Relaxed structures: RhSn2

Biaxial strain was applied to RhSn2 in the (001) plane. Positive strain is tensile. The atoms and the rest of the lattice relaxed, so that the only stress is the imposed one.

RhSn2 (I4/mcm), relaxed in LAK (VASP):
{"group": "I4/mcm", "cell": {"a": 6.536, "c": 5.805}, "sites": [["Rh", "4a", 0, 0, 0.25], ["Sn", "8h", 0.1627, 0.3373, 0.5]]}

RhSn2 (I4/mcm), -1% biaxial strain in the (001) plane, relaxed in r2SCAN (VASP):
{"group": "I4/mcm", "cell": {"a": 6.372, "c": 5.778}, "sites": [["Rh", "4a", 0, 0, 0.25], ["Sn", "8h", 0.1624, 0.3376, 0.5]]}

RhSn2 (I4/mcm), -1% biaxial strain in the (001) plane, relaxed in PBEsol (GPAW):
{"group": "I4/mcm", "cell": {"a": 6.338, "c": 5.728}, "sites": [["Rh", "4a", 0, 0, 0.25], ["Sn", "8h", 0.162, 0.338, 0.5]]}

RhSn2 (I4/mcm), +1% biaxial strain in the (001) plane, relaxed in r2SCAN (VASP):
{"group": "I4/mcm", "cell": {"a": 6.501, "c": 5.68}, "sites": [["Rh", "4a", 0, 0, 0.25], ["Sn", "8h", 0.1625, 0.3375, 0.5]]}

RhSn2 (I4/mcm), +1% biaxial strain in the (001) plane, relaxed in PBEsol (GPAW):
{"group": "I4/mcm", "cell": {"a": 6.466, "c": 5.636}, "sites": [["Rh", "4a", 0, 0, 0.25], ["Sn", "8h", 0.1621, 0.3379, 0.5]]}

RhSn2 (I4/mcm), +2% biaxial strain in the (001) plane, relaxed in r2SCAN (VASP):
{"group": "I4/mcm", "cell": {"a": 6.565, "c": 5.64}, "sites": [["Rh", "4a", 0, 0, 0.25], ["Sn", "8h", 0.1626, 0.3374, 0.5]]}

RhSn2 (I4/mcm), +2% biaxial strain in the (001) plane, relaxed in PBEsol (GPAW):
{"group": "I4/mcm", "cell": {"a": 6.53, "c": 5.596}, "sites": [["Rh", "4a", 0, 0, 0.25], ["Sn", "8h", 0.1622, 0.3378, 0.5]]}

RhSn2 (I4/mcm), +2% biaxial strain in the (001) plane, relaxed in LAK (VASP):
{"group": "I4/mcm", "cell": {"a": 6.666, "c": 5.73}, "sites": [["Rh", "4a", 0, 0, 0.25], ["Sn", "8h", 0.163, 0.337, 0.5]]}

RhSn2 (I4/mcm), +2% biaxial strain in the (001) plane, other dimensions held, relaxed in r2SCAN (VASP):
{"group": "I4/mcm", "cell": {"a": 6.565, "c": 5.728}, "sites": [["Rh", "4a", 0, 0, 0.25], ["Sn", "8h", 0.1632, 0.3368, 0.5]]}

RhSn2 (I4/mcm), +2% biaxial strain in the (001) plane, other dimensions held, relaxed in PBEsol (GPAW):
{"group": "I4/mcm", "cell": {"a": 6.53, "c": 5.681}, "sites": [["Rh", "4a", 0, 0, 0.25], ["Sn", "8h", 0.1627, 0.3373, 0.5]]}
